Relaxed structures: C4H8N10O8

In C4H8N10O8, every O atom was replaced by S or Se. Each began in the structure of C4H8N10O8, and the atoms and the lattice relaxed within its symmetry.

C4H8N10O8 (P-1), relaxed in vdW-DF2 (VASP):
{"group": "P-1", "cell": {"a": 5.822, "b": 7.432, "c": 8.451, "alpha": 101.58, "beta": 106.62, "gamma": 112.86}, "sites": [["C", "2i", 0.0387, 0.9176, 0.4876], ["C", "2i", 0.283, 0.9229, 0.6002], ["H", "2i", 0.0004, 0.3223, 0.1162], ["H", "2i", 0.1959, 0.2327, 0.0503], ["H", "2i", 0.2653, 0.4831, 0.0838], ["H", "2i", 0.3233, 0.401, 0.2561], ["N", "2i", 0.1134, 0.257, 0.6517], ["N", "2i", 0.1958, 0.3601, 0.1278], ["N", "2i", 0.2889, 0.7494, 0.5265], ["N", "2i", 0.45, 0.1377, 0.8833], ["N", "2i", 0.4915, 0.9176, 0.2526], ["O", "2i", 0.0131, 0.6217, 0.3532], ["O", "2i", 0.2188, 0.0329, 0.8898], ["O", "2i", 0.3647, 0.6928, 0.9855], ["O", "2i", 0.4519, 0.6787, 0.5517]]}

C4H8N10O8 (P-1), relaxed in BLYP+D3 (SIESTA):
{"group": "P-1", "cell": {"a": 5.71, "b": 7.232, "c": 8.062, "alpha": 66.66, "beta": 73.18, "gamma": 68.22}, "sites": [["C", "2i", 0.1244, 0.9177, 0.5106], ["C", "2i", 0.3708, 0.9258, 0.391], ["H", "2i", 0.0579, 0.7695, 0.035], ["H", "2i", 0.0795, 0.5947, 0.2504], ["H", "2i", 0.2224, 0.5088, 0.0643], ["H", "2i", 0.3492, 0.6627, 0.1083], ["N", "2i", 0.1474, 0.7383, 0.6548], ["N", "2i", 0.1784, 0.6328, 0.1163], ["N", "2i", 0.3098, 0.137, 0.1017], ["N", "2i", 0.4445, 0.084, 0.2347], ["N", "2i", 0.4488, 0.2502, 0.5296], ["O", "2i", 0.162, 0.0341, 0.1088], ["O", "2i", 0.2092, 0.3172, 0.5543], ["O", "2i", 0.3292, 0.3045, 0.96], ["O", "2i", 0.4018, 0.6233, 0.6436]]}

C4H8N10S8 (P-1), relaxed in vdW-DF2 (VASP):
{"group": "P-1", "cell": {"a": 6.527, "b": 8.036, "c": 9.418, "alpha": 75.2, "beta": 84.54, "gamma": 66.4}, "sites": [["C", "2i", 0.1076, 0.4399, 0.4752], ["C", "2i", 0.3151, 0.3536, 0.5577], ["H", "2i", 0.0592, 0.2354, 0.1034], ["H", "2i", 0.1056, 0.7815, 0.7454], ["H", "2i", 0.1581, 0.826, 0.9015], ["H", "2i", 0.2048, 0.6048, 0.8977], ["N", "2i", 0.1019, 0.7455, 0.8592], ["N", "2i", 0.1247, 0.4067, 0.3418], ["N", "2i", 0.2991, 0.2745, 0.81], ["N", "2i", 0.3687, 0.3668, 0.6932], ["N", "2i", 0.4879, 0.2622, 0.4769], ["S", "2i", 0.1375, 0.1535, 0.8031], ["S", "2i", 0.2316, 0.8512, 0.478], ["S", "2i", 0.3771, 0.2867, 0.9777], ["S", "2i", 0.383, 0.2756, 0.3104]]}

C4H8N10S8 (P-1), relaxed in BLYP+D3 (SIESTA):
{"group": "P-1", "cell": {"a": 6.338, "b": 7.659, "c": 9.386, "alpha": 74.1, "beta": 82.68, "gamma": 68.26}, "sites": [["C", "2i", 0.1109, 0.4382, 0.4741], ["C", "2i", 0.3223, 0.3519, 0.5561], ["H", "2i", 0.0732, 0.2506, 0.1049], ["H", "2i", 0.1046, 0.7703, 0.7366], ["H", "2i", 0.1402, 0.8379, 0.8908], ["H", "2i", 0.207, 0.5958, 0.9002], ["N", "2i", 0.0946, 0.7392, 0.8542], ["N", "2i", 0.1303, 0.4016, 0.3387], ["N", "2i", 0.2984, 0.2755, 0.8137], ["N", "2i", 0.3815, 0.3694, 0.6906], ["N", "2i", 0.4996, 0.7446, 0.5273], ["S", "2i", 0.1092, 0.1626, 0.8145], ["S", "2i", 0.2152, 0.856, 0.4832], ["S", "2i", 0.3919, 0.2868, 0.9783], ["S", "2i", 0.3957, 0.2658, 0.3055]]}
